Relaxed structures: Sr2HfZrO6

In Sr2HfZrO6, every Sr atom was replaced by Mg, Ca, Ba or Pb. Each began in the structure of Sr2HfZrO6, and the atoms and the lattice relaxed within its symmetry.

Mg2HfZrO6 (P4/mmm), unstable to distortion according to a learned potential, relaxed in PBEsol (Quantum ESPRESSO):
{"group": "P4/mmm", "cell": {"a": 4.059, "c": 8.121}, "sites": [["Hf", "1b", 0, 0, 0.5], ["Mg", "2h", 0.5, 0.5, 0.2515], ["O", "2e", 0, 0.5, 0.5], ["O", "2f", 0, 0.5, 0], ["O", "2g", 0, 0, 0.251], ["Zr", "1a", 0, 0, 0]]}

Ca2HfZrO6 (P4/mmm), unstable to distortion according to a learned potential, relaxed in PBEsol (Quantum ESPRESSO):
{"group": "P4/mmm", "cell": {"a": 4.085, "c": 8.172}, "sites": [["Ca", "2h", 0.5, 0.5, 0.2509], ["Hf", "1b", 0, 0, 0.5], ["O", "2e", 0, 0.5, 0.5], ["O", "2f", 0, 0.5, 0], ["O", "2g", 0, 0, 0.251], ["Zr", "1a", 0, 0, 0]]}

Ca2HfZrO6 (P4/mmm), held on the lattice of Sr2HfZrO6, relaxed in PBEsol (Quantum ESPRESSO):
{"group": "P4/mmm", "cell": {"a": 4.118, "c": 8.237}, "sites": [["Ca", "2h", 0.5, 0.5, 0.251], ["Hf", "1b", 0, 0, 0.5], ["O", "2e", 0, 0.5, 0.5], ["O", "2f", 0, 0.5, 0], ["O", "2g", 0, 0, 0.251], ["Zr", "1a", 0, 0, 0]]}
